Relaxed structures: In2ScAlO6

In In2ScAlO6, every Al atom was replaced by Ga or La. Each began in the structure of In2ScAlO6, and the atoms and the lattice relaxed within its symmetry.

In2ScGaO6 (P-6m2), held on the lattice of In2ScAlO6, relaxed in PBEsol:
{"group": "P-6m2", "cell": {"a": 3.358, "c": 12.127}, "sites": [["Ga", "1b", 0, 0, 0.5], ["In", "2h", "1/3", "2/3", 0.2582], ["O", "1c", "1/3", "2/3", 0], ["O", "1d", "1/3", "2/3", 0.5], ["O", "2g", 0, 0, 0.341], ["O", "2i", "2/3", "1/3", 0.1724], ["Sc", "1e", "2/3", "1/3", 0]]}
